Relaxed structures: InGa2AlAs4

In InGa2AlAs4, every As atom was replaced by P or Sb. Each began in the structure of InGa2AlAs4, and the atoms and the lattice relaxed within its symmetry.

InGa2AlAs4 (C2/m), relaxed in HSE06 (our DFT code):
{"group": "C2/m", "cell": {"a": 14.263, "b": 3.783, "c": 6.623, "beta": 116.97}, "sites": [["Al", "2a", 0, 0, 0], ["As", "4i", 0.1261, 0, 0.4376], ["As", "4i", 0.1292, 0.5, 0.9778], ["Ga", "4i", 0.2456, 0.5, 0.7544], ["In", "2d", 0, 0.5, 0.5]]}

InGa2AlAs4 (C2/m), relaxed in LDA (CP2K):
{"group": "C2/m", "cell": {"a": 14.23, "b": 3.754, "c": 6.489, "beta": 116.74}, "sites": [["Al", "2a", 0, 0, 0], ["As", "4i", 0.1281, 0, 0.4412], ["As", "4i", 0.1281, 0.5, 0.9794], ["Ga", "4i", 0.2437, 0.5, 0.7513], ["In", "2d", 0, 0.5, 0.5]]}

InGa2AlP4 (C2/m), relaxed in r2SCAN (our DFT code):
{"group": "C2/m", "cell": {"a": 13.761, "b": 3.661, "c": 6.36, "beta": 117.34}, "sites": [["Al", "2a", 0, 0, 0], ["Ga", "4i", 0.2487, 0.5, 0.7534], ["In", "2d", 0, 0.5, 0.5], ["P", "4i", 0.1275, 0, 0.4429], ["P", "4i", 0.1293, 0.5, 0.9755]]}

InGa2AlP4 (C2/m), relaxed in PBEsol (our DFT code):
{"group": "C2/m", "cell": {"a": 13.783, "b": 3.624, "c": 6.288, "beta": 117.0}, "sites": [["Al", "2a", 0, 0, 0], ["Ga", "4i", 0.2465, 0.5, 0.7521], ["In", "2d", 0, 0.5, 0.5], ["P", "4i", 0.1286, 0.5, 0.9764], ["P", "4i", 0.1289, 0, 0.444]]}

InGa2AlP4 (C2/m), relaxed in HSE06 (our DFT code):
{"group": "C2/m", "cell": {"a": 13.745, "b": 3.635, "c": 6.38, "beta": 117.51}, "sites": [["Al", "2a", 0, 0, 0], ["Ga", "4i", 0.2484, 0.5, 0.7545], ["In", "2d", 0, 0.5, 0.5], ["P", "4i", 0.127, 0, 0.441], ["P", "4i", 0.1298, 0.5, 0.976]]}

InGa2AlP4 (C2/m), relaxed in LDA (CP2K):
{"group": "C2/m", "cell": {"a": 13.705, "b": 3.61, "c": 6.255, "beta": 116.96}, "sites": [["Al", "2a", 0, 0, 0], ["Ga", "4i", 0.2464, 0.5, 0.7521], ["In", "2d", 0, 0.5, 0.5], ["P", "4i", 0.1285, 0.5, 0.9764], ["P", "4i", 0.1286, 0, 0.4436]]}

InGa2AlSb4 (C2/m), relaxed in PBEsol (our DFT code):
{"group": "C2/m", "cell": {"a": 15.65, "b": 3.995, "c": 6.945, "beta": 116.27}, "sites": [["Al", "2a", 0, 0, 0], ["Ga", "4i", 0.2401, 0.5, 0.7494], ["In", "2d", 0, 0.5, 0.5], ["Sb", "4i", 0.1273, 0.5, 0.9803], ["Sb", "4i", 0.1294, 0, 0.4424]]}

InGa2AlSb4 (C2/m), relaxed in HSE06 (our DFT code):
{"group": "C2/m", "cell": {"a": 15.53, "b": 4.045, "c": 7.072, "beta": 116.87}, "sites": [["Al", "2a", 0, 0, 0], ["Ga", "4i", 0.2398, 0.5, 0.7496], ["In", "2d", 0, 0.5, 0.5], ["Sb", "4i", 0.1272, 0, 0.4387], ["Sb", "4i", 0.1282, 0.5, 0.9821]]}

InGa2AlSb4 (C2/m), relaxed in LDA (CP2K):
{"group": "C2/m", "cell": {"a": 15.508, "b": 3.993, "c": 6.92, "beta": 116.43}, "sites": [["Al", "2a", 0, 0, 0], ["Ga", "4i", 0.2409, 0.5, 0.7491], ["In", "2d", 0, 0.5, 0.5], ["Sb", "4i", 0.127, 0.5, 0.9788], ["Sb", "4i", 0.1287, 0, 0.4435]]}

InGa2AlP4 (C2/m), held on the lattice of InGa2AlAs4, relaxed in r2SCAN (our DFT code):
{"group": "C2/m", "cell": {"a": 14.273, "b": 3.813, "c": 6.591, "beta": 116.92}, "sites": [["Al", "2a", 0, 0, 0], ["Ga", "4i", 0.2382, 0, 0.2195], ["In", "2d", 0, 0.5, 0.5], ["P", "4i", 0.1154, 0, 0.4159], ["P", "4i", 0.134, 0.5, 0.9735]]}

InGa2AlP4 (C2/m), held on the lattice of InGa2AlAs4, relaxed in PBEsol (our DFT code):
{"group": "C2/m", "cell": {"a": 14.329, "b": 3.774, "c": 6.525, "beta": 116.75}, "sites": [["Al", "2a", 0, 0, 0], ["Ga", "4i", 0.2476, 0, 0.2372], ["In", "2d", 0, 0.5, 0.5], ["P", "4i", 0.1219, 0, 0.4297], ["P", "4i", 0.1312, 0.5, 0.9773]]}

InGa2AlP4 (C2/m), held on the lattice of InGa2AlAs4, relaxed in HSE06 (our DFT code):
{"group": "C2/m", "cell": {"a": 14.257, "b": 3.785, "c": 6.622, "beta": 116.94}, "sites": [["Al", "2a", 0, 0, 0], ["Ga", "4i", 0.2401, 0, 0.2203], ["In", "2d", 0, 0.5, 0.5], ["P", "4i", 0.1145, 0, 0.4154], ["P", "4i", 0.135, 0.5, 0.9769]]}

InGa2AlP4 (C2/m), held on the lattice of InGa2AlAs4, relaxed in LDA (CP2K):
{"group": "C2/m", "cell": {"a": 14.23, "b": 3.753, "c": 6.49, "beta": 116.75}, "sites": [["Al", "2a", 0, 0, 0], ["Ga", "4i", 0.247, 0, 0.2358], ["In", "2d", 0, 0.5, 0.5], ["P", "4i", 0.1212, 0, 0.4284], ["P", "4i", 0.1314, 0.5, 0.9769]]}
